Relaxed structures: CsInRuH6

In CsInRuH6, every Cs atom was replaced by Li, Na or Ag. Each began in the structure of CsInRuH6, and the atoms and the lattice relaxed within its symmetry.

CsInRuH6 (P312), relaxed in r2SCAN (our DFT code):
{"group": "P312", "cell": {"a": 4.726, "c": 6.773}, "sites": [["Cs", "1a", 0, 0, 0], ["H", "6l", 0.0839, 0.3759, 0.3407], ["In", "1f", "2/3", "1/3", 0.5], ["Ru", "1d", "1/3", "2/3", 0.5]]}

CsInRuH6 (P312), relaxed in LDA (our DFT code):
{"group": "P312", "cell": {"a": 4.665, "c": 6.565}, "sites": [["Cs", "1a", 0, 0, 0], ["H", "6l", 0.0942, 0.371, 0.3357], ["In", "1f", "2/3", "1/3", 0.5], ["Ru", "1d", "1/3", "2/3", 0.5]]}

CsInRuH6 (P312), relaxed in r2SCAN+D3(BJ)-ATM (our DFT code):
{"group": "P312", "cell": {"a": 4.711, "c": 6.73}, "sites": [["Cs", "1a", 0, 0, 0], ["H", "6l", 0.0832, 0.3756, 0.3397], ["In", "1f", "2/3", "1/3", 0.5], ["Ru", "1d", "1/3", "2/3", 0.5]]}

LiInRuH6 (P312), relaxed in PBEsol (VASP):
{"group": "P312", "cell": {"a": 4.635, "c": 4.709}, "sites": [["H", "6l", 0.093, 0.3775, 0.2614], ["In", "1f", "2/3", "1/3", 0.5], ["Li", "1a", 0, 0, 0], ["Ru", "1d", "1/3", "2/3", 0.5]]}

LiInRuH6 (P312), relaxed in LDA (our DFT code):
{"group": "P312", "cell": {"a": 4.599, "c": 4.637}, "sites": [["H", "6l", 0.0924, 0.3773, 0.2577], ["In", "1f", "2/3", "1/3", 0.5], ["Li", "1a", 0, 0, 0], ["Ru", "1d", "1/3", "2/3", 0.5]]}

LiInRuH6 (P312), relaxed in r2SCAN+D3(BJ)-ATM (our DFT code):
{"group": "P312", "cell": {"a": 4.638, "c": 4.683}, "sites": [["H", "6l", 0.0833, 0.3768, 0.2631], ["In", "1f", "2/3", "1/3", 0.5], ["Li", "1a", 0, 0, 0], ["Ru", "1d", "1/3", "2/3", 0.5]]}

NaInRuH6 (P312), unstable to distortion according to a learned potential, relaxed in r2SCAN (our DFT code):
{"group": "P312", "cell": {"a": 4.691, "c": 5.285}, "sites": [["H", "6l", 0.0818, 0.3791, 0.2927], ["In", "1f", "2/3", "1/3", 0.5], ["Na", "1a", 0, 0, 0], ["Ru", "1d", "1/3", "2/3", 0.5]]}

NaInRuH6 (P312), unstable to distortion according to a learned potential, relaxed in LDA (our DFT code):
{"group": "P312", "cell": {"a": 4.638, "c": 5.204}, "sites": [["H", "6l", 0.0899, 0.3763, 0.289], ["In", "1f", "2/3", "1/3", 0.5], ["Na", "1a", 0, 0, 0], ["Ru", "1d", "1/3", "2/3", 0.5]]}

AgInRuH6 (P312), unstable to distortion according to a learned potential, relaxed in r2SCAN (our DFT code):
{"group": "P312", "cell": {"a": 4.683, "c": 4.764}, "sites": [["Ag", "1a", 0, 0, 0], ["H", "6l", 0.0853, 0.3758, 0.2642], ["In", "1f", "2/3", "1/3", 0.5], ["Ru", "1d", "1/3", "2/3", 0.5]]}

AgInRuH6 (P312), unstable to distortion according to a learned potential, relaxed in LDA (our DFT code):
{"group": "P312", "cell": {"a": 4.626, "c": 4.619}, "sites": [["Ag", "1a", 0, 0, 0], ["H", "6l", 0.0941, 0.3748, 0.2518], ["In", "1f", "2/3", "1/3", 0.5], ["Ru", "1d", "1/3", "2/3", 0.5]]}
